Relaxed structures: Hf5CuZn4

Films of Hf5CuZn4 were cut with (110) or (101) faces. Each has the bulk's composition, and bare surfaces. Indices refer to the conventional cell of the ordered crystal (P4/mmm). On the cubic axes of the simpler crystal in which Cu and Zn aren't told apart, (110) is of the type {110} and (101) is of the type {510}. The in-plane lattice was held at the bulk's, and all atoms relaxed.

The (110) surface of Hf5CuZn4 (P4/mmm), 9.2 Å film, relaxed in r2SCAN:
40
Lattice="16.3708 0 0 0 4.6183 0 0 0 19.8782" pbc="T T F"
Zn 1.653 0 6.416
Zn 4.927 0 6.414
Zn 11.444 0 6.414
Zn 14.717 0 6.416
Hf 0 2.309 6.479
Hf 3.301 2.309 6.461
Hf 6.587 2.309 6.519
Hf 9.784 2.309 6.519
Hf 13.07 2.309 6.461
Cu 8.185 0 6.703
Hf 0 0 8.768
Hf 3.285 0 8.77
Hf 6.578 0 8.802
Hf 9.793 0 8.802
Hf 13.085 0 8.77
Zn 1.648 2.309 8.785
Zn 4.93 2.309 8.786
Cu 8.185 2.309 8.757
Zn 11.441 2.309 8.786
Zn 14.723 2.309 8.785
Zn 1.648 0 11.093
Zn 4.93 0 11.092
Cu 8.185 0 11.122
Zn 11.441 0 11.092
Zn 14.723 0 11.093
Hf 0 2.309 11.11
Hf 3.285 2.309 11.108
Hf 6.578 2.309 11.076
Hf 9.793 2.309 11.076
Hf 13.085 2.309 11.108
Cu 8.185 2.309 13.176
Hf 0 0 13.399
Hf 3.301 0 13.418
Hf 6.587 0 13.359
Hf 9.784 0 13.359
Hf 13.07 0 13.418
Zn 1.653 2.309 13.462
Zn 4.927 2.309 13.464
Zn 11.444 2.309 13.464
Zn 14.717 2.309 13.462

The (110) surface of Hf5CuZn4 (P4/mmm), 9.2 Å film, relaxed in PBEsol:
40
Lattice="16.2663 0 0 0 4.5855 0 0 0 19.8782" pbc="T T F"
Zn 1.644 0 6.377
Zn 4.87 0 6.416
Zn 11.397 0 6.416
Zn 14.622 0 6.377
Hf 0 2.293 6.49
Hf 3.248 2.293 6.539
Hf 13.018 2.293 6.539
Hf 6.542 2.293 6.602
Hf 9.724 2.293 6.602
Cu 8.133 0 6.702
Hf 0 0 8.734
Hf 3.242 0 8.778
Hf 6.524 0 8.801
Hf 9.742 0 8.801
Hf 13.024 0 8.778
Zn 1.598 2.293 8.821
Zn 4.884 2.293 8.82
Cu 8.133 2.293 8.817
Zn 11.382 2.293 8.82
Zn 14.669 2.293 8.821
Zn 1.598 0 11.057
Zn 4.884 0 11.058
Cu 8.133 0 11.061
Zn 11.382 0 11.058
Zn 14.669 0 11.057
Hf 0 2.293 11.144
Hf 3.242 2.293 11.1
Hf 6.524 2.293 11.077
Hf 9.742 2.293 11.077
Hf 13.024 2.293 11.1
Cu 8.133 2.293 13.176
Hf 3.248 0 13.34
Hf 6.542 0 13.277
Hf 9.724 0 13.277
Hf 13.018 0 13.34
Hf 0 0 13.388
Zn 1.644 2.293 13.502
Zn 4.87 2.293 13.462
Zn 11.397 2.293 13.462
Zn 14.622 2.293 13.502

The (101) surface of Hf5CuZn4 (P4/mmm), 9.5 Å film, relaxed in r2SCAN:
30
Lattice="16.6933 0 0 0 3.2656 0 0 0 21.925" pbc="T T F"
Zn 1.27 1.633 6.317
Hf 9.607 0 6.8
Zn 4.408 1.633 6.964
Hf 12.708 0 7.257
Hf 16.021 0 7.628
Cu 7.86 1.633 8.053
Hf 2.525 0 8.15
Zn 10.919 1.633 8.632
Hf 5.779 0 8.886
Zn 14.121 1.633 9.001
Zn 0.589 1.633 9.526
Hf 8.969 0 9.892
Zn 3.806 1.633 10.143
Hf 12.257 0 10.5
Hf 15.417 0 10.962
Cu 7.071 1.633 10.962
Hf 1.884 0 11.425
Zn 10.336 1.633 11.782
Hf 5.172 0 12.033
Zn 13.553 1.633 12.399
Zn 0.02 1.633 12.924
Hf 8.362 0 13.039
Zn 3.222 1.633 13.293
Hf 11.617 0 13.775
Cu 6.281 1.633 13.871
Hf 14.813 0 14.297
Hf 1.434 0 14.668
Zn 9.734 1.633 14.961
Hf 4.535 0 15.125
Zn 12.872 1.633 15.608

The (101) surface of Hf5CuZn4 (P4/mmm), 9.5 Å film, relaxed in PBEsol:
30
Lattice="16.5863 0 0 0 3.2424 0 0 0 21.925" pbc="T T F"
Zn 1.35 1.621 6.322
Hf 9.575 0 6.846
Zn 4.44 1.621 7.025
Hf 12.693 0 7.279
Hf 15.971 0 7.58
Cu 7.732 1.621 8.005
Hf 2.533 0 8.211
Zn 10.901 1.621 8.649
Hf 5.72 0 8.973
Zn 14.11 1.621 8.986
Zn 0.56 1.621 9.506
Hf 8.911 0 9.839
Zn 3.76 1.621 10.221
Hf 12.226 0 10.487
Hf 15.319 0 10.962
Cu 7.025 1.621 10.962
Hf 1.825 0 11.438
Zn 10.291 1.621 11.704
Hf 5.14 0 12.086
Zn 13.491 1.621 12.419
Zn 16.527 1.621 12.939
Hf 8.331 0 12.952
Zn 3.15 1.621 13.276
Hf 11.518 0 13.714
Cu 6.319 1.621 13.92
Hf 14.666 0 14.345
Hf 1.358 0 14.646
Zn 9.611 1.621 14.9
Hf 4.475 0 15.079
Zn 12.701 1.621 15.603
